Relaxed structures: ZrO2

In ZrO2, every O atom was replaced by S or Se. Each began in the structure of ZrO2, and the atoms and the lattice relaxed within its symmetry.

ZrS2 (Pbcn), relaxed in PBEsol (VASP):
{"group": "Pbcn", "cell": {"a": 5.687, "b": 7.282, "c": 18.982}, "sites": [["S", "8d", 0.2482, 0.1332, 0.6922], ["S", "8d", 0.2494, 0.3819, 0.5264], ["S", "8d", 0.2498, 0.1307, 0.3594], ["Zr", "4c", 0, 0.1299, 0.25], ["Zr", "8d", 0.0003, 0.3741, 0.4168]]}

ZrSe2 (Pbcn), relaxed in PBEsol (VASP):
{"group": "Pbcn", "cell": {"a": 5.919, "b": 7.661, "c": 19.646}, "sites": [["Se", "8d", 0.2378, 0.1199, 0.6914], ["Se", "8d", 0.2399, 0.118, 0.0257], ["Se", "8d", 0.2408, 0.3571, 0.8588], ["Zr", "4c", 0, 0.1527, 0.25], ["Zr", "8d", 0.0004, 0.381, 0.4169]]}
